Relaxed structures: PtPdSi

The crystal structure of PtPdSi was changed from Pnma to P4/nmm or F-43m. The composition was held, and the atoms and the lattice relaxed within each structure's symmetry.

PtPdSi (Pnma), relaxed in PBEsol (VASP):
{"group": "Pnma", "cell": {"a": 6.37, "b": 3.722, "c": 7.229}, "sites": [["Pd", "4c", 0.0298, 0.25, 0.8433], ["Pt", "4c", 0.1412, 0.25, 0.4276], ["Si", "4c", 0.2444, 0.75, 0.6211]]}

PtPdSi (F-43m), relaxed in r2SCAN (VASP):
{"group": "F-43m", "cell": {"a": 5.694}, "sites": [["Pd", "4a", 0, 0, 0], ["Pt", "4b", 0, 0, 0.5], ["Si", "4c", 0.25, 0.25, 0.25]]}
